Fe5In (P-3m1)

This crystal was built from Fe5Sn (P-3m1) by replacing Sn by In.

Method
The geometry is from r2SCAN (our DFT code, 500 eV cutoff) under symmetry constraints. Values from the hybrid HSE06 (our DFT code), PBEsol (our DFT code) and the machine-learned potential PET-OMat-S follow a separate relaxation.

Computing times, on virtual CPUs of a shared AMD EPYC server
Method | k-points | One run
r2SCAN (our DFT code) | 10×10×7 | 68 s on 1 CPU
PBEsol (our DFT code) | 10×10×7 | 42 s on 1 CPU
MS2 (GPAW) | 10×10×7 | not given
HSE06 (our DFT code) | 8×8×6 | 47 s on 8 CPUs
PET-OMat-S | n/a | under 1 s on 1 CPU
PBEsol+DMFT (w2dynamics) | 14×14×10 | not given
One run is the wall time to compute the 6-atom cell from scratch, at fixed geometry with those k-points, plus any analysis of its bands, orbitals and charges, which differs between methods. DMFT's k-points and times are for primitive cells, which can have fewer atoms, and one run covers its bands and all the iterations of its loop.

r2SCAN tends to overstate a metal's moments. HSE06 tends to make a metal's bands too wide and its moments too large, so a GGA is often nearer to measurement. The density of states is a broadened average over interpolated bands, and can be 20% or more from the value at the Fermi level itself. The spins were started parallel, and another order may lie lower.

Structure
{"space_group": "P-3m1 (No. 164)", "abc_angstrom": [4.169, 4.169, 5.252], "angles": [90, 90, 120], "sites": [["Fe", "1a", 0, 0, 0], ["Fe", "2d", 0.3333, 0.6667, 0.1701], ["Fe", "2d", 0.6667, 0.3333, 0.2923], ["In", "1b", 0, 0, 0.5]]}

Properties
Property | Method and value
Formation energy (eV/atom) | r2SCAN gives 0.077, HSE06 gives 0.049, PBEsol gives 0.116, PET-OMat-S gives 0.121
Spin moment per atom (μB) | r2SCAN gives 2.18, HSE06 gives 2.37, PBEsol gives 1.90
Volume per atom (Å³) | r2SCAN gives 13.18, HSE06 gives 13.89, PBEsol gives 12.48, PET-OMat-S gives 13.08
Bulk modulus (GPa) | PBEsol gives 165, PET-OMat-S gives 125
Density of states at E_F (states/eV per atom) | r2SCAN gives 0.39, HSE06 gives 0.47, PBEsol gives 0.69
Shear modulus (GPa) | PBEsol gives 66, PET-OMat-S gives 50

It has no band gap in r2SCAN, and the states at the Fermi level are mainly Fe d. It has none in HSE06 either. Dynamical mean-field theory (PBEsol+DMFT in w2dynamics; U = 6.6 eV and J = 0.82 eV on Fe d) describes the paramagnet at 600 K. Such results depend on U and J. The paramagnet is a bad metal, in which d electrons of Fe scatter too strongly to form quasiparticles, so it has no mass enhancement. It has unscreened d moments of up to 2.3 μB.

Stability
At 0 K, r2SCAN finds no imaginary vibration at the zone centre, though HSE06 finds it unstable against strain. In r2SCAN it is unstable against its elements.